Relaxed structures: Sn2GeSi

Hydrostatic pressure was applied to Sn2GeSi. The atoms and the lattice relaxed at each pressure.

Sn2GeSi (P3m1), at 1.5 GPa, relaxed in PBE (GPAW):
{"group": "P3m1", "cell": {"a": 4.283, "c": 7.052}, "sites": [["Ge", "1c", "2/3", "1/3", 0.5635], ["Si", "1a", 0, 0, 0.0623], ["Sn", "1a", 0, 0, 0.4332], ["Sn", "1c", "2/3", "1/3", 0.9411]]}

Sn2GeSi (P3m1), at 3 GPa, relaxed in PBE (GPAW):
{"group": "P3m1", "cell": {"a": 4.248, "c": 6.995}, "sites": [["Ge", "1c", "2/3", "1/3", 0.5636], ["Si", "1a", 0, 0, 0.0622], ["Sn", "1a", 0, 0, 0.4331], ["Sn", "1c", "2/3", "1/3", 0.9411]]}

Sn2GeSi (P3m1), at 4.5 GPa, relaxed in PBE (GPAW):
{"group": "P3m1", "cell": {"a": 4.217, "c": 6.944}, "sites": [["Ge", "1c", "2/3", "1/3", 0.5638], ["Si", "1a", 0, 0, 0.0621], ["Sn", "1a", 0, 0, 0.433], ["Sn", "1c", "2/3", "1/3", 0.9411]]}
